Relaxed structures: LaZr3Si4

The amount of Nb in strained LaZr3Si4 was varied, by putting it in place of one Zr atom (site 2 of 3) in cells of 32 and 16 atoms. In each cell the atoms and the lattice normal to the strained plane relaxed.

LaZr3Si4 (Pm), under -0.75% of biaxial strain in the (001) plane (on the ordered crystal's own axes), relaxed in PBE (VASP):
{"group": "Pm", "cell": {"a": 5.474, "b": 3.797, "c": 7.509, "beta": 91.58}, "sites": [["La", "1a", 0.6268, 0, 0.6795], ["Si", "1a", 0.1353, 0, 0.5276], ["Si", "1a", 0.3551, 0, 0.0484], ["Si", "1b", 0.6318, 0.5, 0.98], ["Si", "1b", 0.8716, 0.5, 0.4425], ["Zr", "1a", 0.883, 0, 0.1786], ["Zr", "1b", 0.1212, 0.5, 0.8309], ["Zr", "1b", 0.3751, 0.5, 0.3125]]}

LaZr3Si4 (Pm), under -0.75% of biaxial strain in the (001) plane (on the ordered crystal's own axes), relaxed in LDA (GPAW):
{"group": "Pm", "cell": {"a": 5.474, "b": 3.797, "c": 7.271, "beta": 91.79}, "sites": [["La", "1a", 0.6277, 0, 0.677], ["Si", "1a", 0.1351, 0, 0.5292], ["Si", "1a", 0.3546, 0, 0.0491], ["Si", "1b", 0.6304, 0.5, 0.9806], ["Si", "1b", 0.8735, 0.5, 0.4419], ["Zr", "1a", 0.8835, 0, 0.1767], ["Zr", "1b", 0.1219, 0.5, 0.83], ["Zr", "1b", 0.3732, 0.5, 0.3155]]}

LaZr3Si4 (Pm), under -0.75% of biaxial strain in the (001) plane (on the ordered crystal's own axes), relaxed in r2SCAN (GPAW):
{"group": "Pm", "cell": {"a": 5.474, "b": 3.797, "c": 7.507, "beta": 91.68}, "sites": [["La", "1a", 0.6271, 0, 0.6793], ["Si", "1a", 0.135, 0, 0.5268], ["Si", "1a", 0.3555, 0, 0.049], ["Si", "1b", 0.6302, 0.5, 0.9805], ["Si", "1b", 0.8729, 0.5, 0.442], ["Zr", "1a", 0.8833, 0, 0.1783], ["Zr", "1b", 0.121, 0.5, 0.8324], ["Zr", "1b", 0.3752, 0.5, 0.3118]]}

Nb substituting for Zr (site 2 of 3) in LaZr3Si4 (Pm), under -0.75% of biaxial strain in the (001) plane (on the ordered crystal's own axes), 8.33% Nb, relaxed in PBE (VASP):
32
Lattice="0 5.2587 7.4523 -7.5938 5.4736 -0.0033 -7.5938 -5.4736 0.0033" pbc="T T T"
Si -7.594 -3.601 0.383
Si -11.381 1.948 0.363
Si -7.594 1.948 0.363
Si -3.806 1.948 0.363
Zr -11.389 -0.671 1.322
Zr -7.594 -0.678 1.336
Zr -3.799 -0.671 1.322
Nb -7.594 4.781 1.339
Zr -13.291 1.975 2.329
Zr -9.483 1.993 2.332
Zr -5.705 1.993 2.332
Zr -1.896 1.975 2.329
Si -9.499 -0.792 3.302
Si -5.689 -0.792 3.302
Si -9.47 4.66 3.252
Si -5.718 4.66 3.252
Si -11.4 0.627 3.932
Si -7.594 0.618 3.945
Si -3.788 0.627 3.932
Si -7.594 6.089 3.901
La -11.386 3.294 5.062
La -7.594 3.281 5.055
La -3.802 3.294 5.062
La -7.594 8.754 5.05
Zr -9.492 0.477 6.218
Zr -5.696 0.477 6.218
Zr -9.483 5.971 6.192
Zr -5.704 5.971 6.192
Si -9.484 3.235 7.309
Si -5.703 3.235 7.309
Si -9.464 8.757 7.319
Si -5.724 8.757 7.319

Nb substituting for Zr (site 2 of 3) in LaZr3Si4 (Pm), under -0.75% of biaxial strain in the (001) plane (on the ordered crystal's own axes), 16.7% Nb, relaxed in PBE (VASP):
16
Lattice="3.7969 -5.4735 0.0066 3.7969 5.4735 -0.0066 -3.7969 -0.2194 7.407" pbc="T T T"
Si 3.797 -3.574 0.389
Si 3.797 1.957 0.361
Nb 0 -0.686 1.326
Zr 3.797 -0.673 1.313
Zr 1.894 -3.492 2.324
Zr 1.903 1.981 2.317
Si 1.873 -0.812 3.238
Si 1.924 4.661 3.231
Si 0 0.614 3.889
Si 3.797 0.612 3.908
La 0 -2.192 5.04
La 0 3.286 5
Zr -1.899 0.484 6.181
Zr 1.899 0.484 6.181
Si -1.925 -2.204 7.279
Si 1.925 -2.204 7.279

Nb substituting for Zr (site 2 of 3) in LaZr3Si4 (Pm), under -0.75% of biaxial strain in the (001) plane (on the ordered crystal's own axes), 16.7% Nb, relaxed in LDA (GPAW):
16
Lattice="3.7969 -5.4736 0.0142 3.7969 5.4736 -0.0142 -3.7969 -0.2299 7.1757" pbc="T T T"
Si 3.797 -3.58 0.387
Si 3.797 1.954 0.35
Nb 0 -0.681 1.277
Zr 3.797 -0.669 1.257
Zr 1.894 -3.507 2.278
Zr 1.903 1.966 2.263
Si 1.873 -0.809 3.134
Si 1.924 4.665 3.119
Si 0 0.607 3.779
Si 3.797 0.606 3.797
La 0 3.285 4.821
La 0 -2.195 4.869
Zr -1.9 0.478 5.979
Zr 1.9 0.478 5.979
Si -1.928 -2.219 7.058
Si 1.928 -2.219 7.058

Nb substituting for Zr (site 2 of 3) in LaZr3Si4 (Pm), under -0.75% of biaxial strain in the (001) plane (on the ordered crystal's own axes), 16.7% Nb, relaxed in r2SCAN (GPAW):
16
Lattice="3.7969 -5.4735 0.0111 3.7969 5.4735 -0.0111 -3.7969 -0.2256 7.4057" pbc="T T T"
Si 3.797 -3.571 0.395
Si 3.797 1.961 0.365
Nb 0 -0.686 1.323
Zr 3.797 -0.672 1.311
Zr 1.894 -3.494 2.321
Zr 1.903 1.98 2.31
Si 1.873 -0.808 3.232
Si 1.923 4.665 3.221
Si 0 0.608 3.878
Si 3.797 0.607 3.901
La 0 -2.195 5.04
La 0 3.282 4.995
Zr -1.899 0.477 6.194
Zr 1.899 0.477 6.194
Si -1.926 -2.218 7.284
Si 1.926 -2.218 7.284
